Relaxed structures: BeS

A uniaxial stress strained BeS along [110]. Positive strain is tensile. The atoms and the rest of the lattice relaxed, so that the only stress is the imposed one.

BeS (F-43m), -0.5% uniaxial strain along [110], relaxed in PBEsol (Quantum ESPRESSO):
{"group": "Imm2", "cell": {"a": 3.403, "b": 3.42, "c": 4.846}, "sites": [["Be", "2a", 0, 0, 0.0003], ["S", "2b", 0, 0.5, 0.2497]]}

BeS (F-43m), -0.5% uniaxial strain along [110], relaxed in LDA (ABINIT):
{"group": "Imm2", "cell": {"a": 3.374, "b": 3.392, "c": 4.805}, "sites": [["Be", "2a", 0, 0, 0.0003], ["S", "2b", 0, 0.5, 0.2497]]}

BeS (F-43m), -0.5% uniaxial strain along [110], relaxed in rSCAN (GPAW):
{"group": "Imm2", "cell": {"a": 3.426, "b": 3.443, "c": 4.878}, "sites": [["Be", "2a", 0, 0, 0.0003], ["S", "2b", 0, 0.5, 0.2497]]}

BeS (F-43m), +0.5% uniaxial strain along [110], relaxed in PBEsol (Quantum ESPRESSO):
{"group": "Imm2", "cell": {"a": 3.42, "b": 3.437, "c": 4.827}, "sites": [["Be", "2a", 0, 0, 0.9997], ["S", "2b", 0, 0.5, 0.7503]]}

BeS (F-43m), +0.5% uniaxial strain along [110], relaxed in LDA (ABINIT):
{"group": "Imm2", "cell": {"a": 3.391, "b": 3.408, "c": 4.786}, "sites": [["Be", "2a", 0, 0, 0.0003], ["S", "2b", 0, 0.5, 0.2497]]}

BeS (F-43m), +0.5% uniaxial strain along [110], relaxed in rSCAN (GPAW):
{"group": "Imm2", "cell": {"a": 3.443, "b": 3.46, "c": 4.859}, "sites": [["Be", "2a", 0, 0, 0.0003], ["S", "2b", 0, 0.5, 0.2497]]}

BeS (F-43m), +1% uniaxial strain along [110], relaxed in PBEsol (Quantum ESPRESSO):
{"group": "Imm2", "cell": {"a": 3.419, "b": 3.454, "c": 4.817}, "sites": [["Be", "2a", 0, 0, 0.0006], ["S", "2b", 0, 0.5, 0.2494]]}

BeS (F-43m), +1% uniaxial strain along [110], relaxed in LDA (ABINIT):
{"group": "Imm2", "cell": {"a": 3.391, "b": 3.425, "c": 4.776}, "sites": [["Be", "2a", 0, 0, 0.0006], ["S", "2b", 0, 0.5, 0.2494]]}

BeS (F-43m), +1% uniaxial strain along [110], relaxed in rSCAN (GPAW):
{"group": "Imm2", "cell": {"a": 3.442, "b": 3.477, "c": 4.85}, "sites": [["Be", "2a", 0, 0, 0.9995], ["S", "2b", 0, 0.5, 0.7505]]}

BeS (F-43m), +1% uniaxial strain along [110], other dimensions held, relaxed in PBEsol (Quantum ESPRESSO):
{"group": "Imm2", "cell": {"a": 3.42, "b": 3.454, "c": 4.837}, "sites": [["Be", "2a", 0, 0, 0.0006], ["S", "2b", 0, 0.5, 0.2494]]}

BeS (F-43m), +1% uniaxial strain along [110], other dimensions held, relaxed in LDA (ABINIT):
{"group": "Imm2", "cell": {"a": 3.391, "b": 3.425, "c": 4.796}, "sites": [["Be", "2a", 0, 0, 0.0006], ["S", "2b", 0, 0.5, 0.2494]]}

BeS (F-43m), +1% uniaxial strain along [110], other dimensions held, relaxed in rSCAN (GPAW):
{"group": "Imm2", "cell": {"a": 3.443, "b": 3.477, "c": 4.869}, "sites": [["Be", "2a", 0, 0, 0.9995], ["S", "2b", 0, 0.5, 0.7505]]}
